Relaxed structures: ScAlO3

In ScAlO3, every Sc atom was replaced by Ga, Y, In or Lu. Each began in the structure of ScAlO3, and the atoms and the lattice relaxed within its symmetry.

ScAlO3 (P21/m), relaxed in optB88-vdW (SIESTA):
{"group": "P2_1/m", "cell": {"a": 5.216, "b": 3.259, "c": 7.514, "beta": 107.46}, "sites": [["Al", "2e", 0.4772, 0.75, 0.8331], ["O", "2e", 0.1936, 0.75, 0.6102], ["O", "2e", 0.2321, 0.25, 0.2444], ["O", "2e", 0.3456, 0.25, 0.8935], ["Sc", "2e", 0.0486, 0.75, 0.3266]]}

GaAlO3 (P21/m), relaxed in LDA (our DFT code):
{"group": "P2_1/m", "cell": {"a": 4.945, "b": 3.024, "c": 7.248, "beta": 106.13}, "sites": [["Al", "2e", 0.483, 0.75, 0.8284], ["Ga", "2e", 0.0361, 0.75, 0.3303], ["O", "2e", 0.202, 0.75, 0.6021], ["O", "2e", 0.2101, 0.25, 0.2463], ["O", "2e", 0.3329, 0.25, 0.8935]]}

GaAlO3 (P21/m), relaxed in optB88-vdW (SIESTA):
{"group": "P2_1/m", "cell": {"a": 5.067, "b": 3.099, "c": 7.436, "beta": 106.03}, "sites": [["Al", "2e", 0.4821, 0.75, 0.828], ["Ga", "2e", 0.0399, 0.75, 0.3309], ["O", "2e", 0.2006, 0.75, 0.6029], ["O", "2e", 0.2117, 0.25, 0.2452], ["O", "2e", 0.3351, 0.25, 0.893]]}

YAlO3 (P21/m), relaxed in HSE06 (our DFT code):
{"group": "P2_1/m", "cell": {"a": 5.376, "b": 3.499, "c": 7.516, "beta": 109.4}, "sites": [["Al", "2e", 0.4757, 0.75, 0.8409], ["O", "2e", 0.1886, 0.75, 0.6245], ["O", "2e", 0.2442, 0.25, 0.2298], ["O", "2e", 0.3796, 0.25, 0.8918], ["Y", "2e", 0.0531, 0.75, 0.3144]]}

YAlO3 (P21/m), relaxed in LDA (our DFT code):
{"group": "P2_1/m", "cell": {"a": 5.324, "b": 3.466, "c": 7.45, "beta": 109.39}, "sites": [["Al", "2e", 0.4753, 0.75, 0.8404], ["O", "2e", 0.1885, 0.75, 0.6232], ["O", "2e", 0.2425, 0.25, 0.2297], ["O", "2e", 0.3778, 0.25, 0.8914], ["Y", "2e", 0.0529, 0.75, 0.3146]]}

YAlO3 (P21/m), relaxed in optB88-vdW (SIESTA):
{"group": "P2_1/m", "cell": {"a": 5.439, "b": 3.555, "c": 7.541, "beta": 109.42}, "sites": [["Al", "2e", 0.481, 0.75, 0.839], ["O", "2e", 0.1914, 0.75, 0.6212], ["O", "2e", 0.2323, 0.25, 0.2256], ["O", "2e", 0.3838, 0.25, 0.8893], ["Y", "2e", 0.0491, 0.75, 0.312]]}

InAlO3 (P21/m), relaxed in PBEsol (VASP):
{"group": "P2_1/m", "cell": {"a": 5.249, "b": 3.297, "c": 7.598, "beta": 107.11}, "sites": [["Al", "2e", 0.4727, 0.75, 0.8378], ["In", "2e", 0.0526, 0.75, 0.3234], ["O", "2e", 0.1953, 0.75, 0.6196], ["O", "2e", 0.2387, 0.25, 0.2374], ["O", "2e", 0.3577, 0.25, 0.8964]]}

InAlO3 (P21/m), relaxed in r2SCAN (our DFT code):
{"group": "P2_1/m", "cell": {"a": 5.233, "b": 3.295, "c": 7.569, "beta": 107.15}, "sites": [["Al", "2e", 0.4732, 0.75, 0.8379], ["In", "2e", 0.0517, 0.75, 0.3228], ["O", "2e", 0.1964, 0.75, 0.6193], ["O", "2e", 0.2379, 0.25, 0.2362], ["O", "2e", 0.3586, 0.25, 0.8958]]}

InAlO3 (P21/m), relaxed in LDA (our DFT code):
{"group": "P2_1/m", "cell": {"a": 5.192, "b": 3.267, "c": 7.514, "beta": 107.2}, "sites": [["Al", "2e", 0.473, 0.75, 0.8378], ["In", "2e", 0.0524, 0.75, 0.3231], ["O", "2e", 0.1955, 0.75, 0.6192], ["O", "2e", 0.2376, 0.25, 0.2368], ["O", "2e", 0.3571, 0.25, 0.8962]]}

InAlO3 (P21/m), relaxed in optB88-vdW (SIESTA):
{"group": "P2_1/m", "cell": {"a": 5.328, "b": 3.348, "c": 7.712, "beta": 107.4}, "sites": [["Al", "2e", 0.4746, 0.75, 0.8375], ["In", "2e", 0.0539, 0.75, 0.3231], ["O", "2e", 0.1943, 0.75, 0.6198], ["O", "2e", 0.2364, 0.25, 0.2347], ["O", "2e", 0.36, 0.25, 0.8953]]}

LuAlO3 (P21/m), relaxed in HSE06 (our DFT code):
{"group": "P2_1/m", "cell": {"a": 5.325, "b": 3.42, "c": 7.516, "beta": 108.84}, "sites": [["Al", "2e", 0.4751, 0.75, 0.8391], ["Lu", "2e", 0.0523, 0.75, 0.3178], ["O", "2e", 0.1915, 0.75, 0.6211], ["O", "2e", 0.2432, 0.25, 0.2335], ["O", "2e", 0.3693, 0.25, 0.8929]]}

LuAlO3 (P21/m), relaxed in r2SCAN (our DFT code):
{"group": "P2_1/m", "cell": {"a": 5.315, "b": 3.408, "c": 7.515, "beta": 108.71}, "sites": [["Al", "2e", 0.4751, 0.75, 0.8389], ["Lu", "2e", 0.0521, 0.75, 0.3182], ["O", "2e", 0.1934, 0.75, 0.6199], ["O", "2e", 0.2415, 0.25, 0.233], ["O", "2e", 0.3677, 0.25, 0.8929]]}

LuAlO3 (P21/m), relaxed in LDA (our DFT code):
{"group": "P2_1/m", "cell": {"a": 5.26, "b": 3.368, "c": 7.448, "beta": 108.73}, "sites": [["Al", "2e", 0.475, 0.75, 0.8384], ["Lu", "2e", 0.052, 0.75, 0.3188], ["O", "2e", 0.1925, 0.75, 0.619], ["O", "2e", 0.2407, 0.25, 0.2343], ["O", "2e", 0.3647, 0.25, 0.893]]}

LuAlO3 (P21/m), relaxed in optB88-vdW (SIESTA):
{"group": "P2_1/m", "cell": {"a": 5.385, "b": 3.448, "c": 7.596, "beta": 108.83}, "sites": [["Al", "2e", 0.4778, 0.75, 0.8373], ["Lu", "2e", 0.0517, 0.75, 0.3179], ["O", "2e", 0.193, 0.75, 0.6183], ["O", "2e", 0.237, 0.25, 0.233], ["O", "2e", 0.3668, 0.25, 0.8922]]}

GaAlO3 (P21/m), held on the lattice of ScAlO3, relaxed in HSE06 (our DFT code):
{"group": "P2_1/m", "cell": {"a": 5.155, "b": 3.234, "c": 7.427, "beta": 107.4}, "sites": [["Al", "2e", 0.4824, 0.75, 0.8267], ["Ga", "2e", 0.0395, 0.75, 0.3326], ["O", "2e", 0.1885, 0.75, 0.6053], ["O", "2e", 0.2174, 0.25, 0.2509], ["O", "2e", 0.3515, 0.25, 0.8864]]}

GaAlO3 (P21/m), held on the lattice of ScAlO3, relaxed in PBEsol (VASP):
{"group": "P2_1/m", "cell": {"a": 5.163, "b": 3.231, "c": 7.443, "beta": 107.43}, "sites": [["Al", "2e", 0.4835, 0.75, 0.8274], ["Ga", "2e", 0.0392, 0.75, 0.3321], ["O", "2e", 0.1898, 0.75, 0.6055], ["O", "2e", 0.2159, 0.25, 0.2502], ["O", "2e", 0.3498, 0.25, 0.8878]]}

GaAlO3 (P21/m), held on the lattice of ScAlO3, relaxed in r2SCAN (our DFT code):
{"group": "P2_1/m", "cell": {"a": 5.157, "b": 3.236, "c": 7.434, "beta": 107.38}, "sites": [["Al", "2e", 0.483, 0.75, 0.8266], ["Ga", "2e", 0.0383, 0.75, 0.3323], ["O", "2e", 0.1901, 0.75, 0.6046], ["O", "2e", 0.2157, 0.25, 0.25], ["O", "2e", 0.3512, 0.25, 0.8864]]}

GaAlO3 (P21/m), held on the lattice of ScAlO3, relaxed in LDA (our DFT code):
{"group": "P2_1/m", "cell": {"a": 5.104, "b": 3.197, "c": 7.366, "beta": 107.44}, "sites": [["Al", "2e", 0.4842, 0.75, 0.8271], ["Ga", "2e", 0.0377, 0.75, 0.3315], ["O", "2e", 0.1905, 0.75, 0.6048], ["O", "2e", 0.2141, 0.25, 0.25], ["O", "2e", 0.3485, 0.25, 0.8877]]}

GaAlO3 (P21/m), held on the lattice of ScAlO3, relaxed in optB88-vdW (SIESTA):
{"group": "P2_1/m", "cell": {"a": 5.215, "b": 3.259, "c": 7.515, "beta": 107.47}, "sites": [["Al", "2e", 0.4852, 0.75, 0.8271], ["Ga", "2e", 0.0401, 0.75, 0.3311], ["O", "2e", 0.191, 0.75, 0.605], ["O", "2e", 0.2135, 0.25, 0.2476], ["O", "2e", 0.3498, 0.25, 0.8877]]}
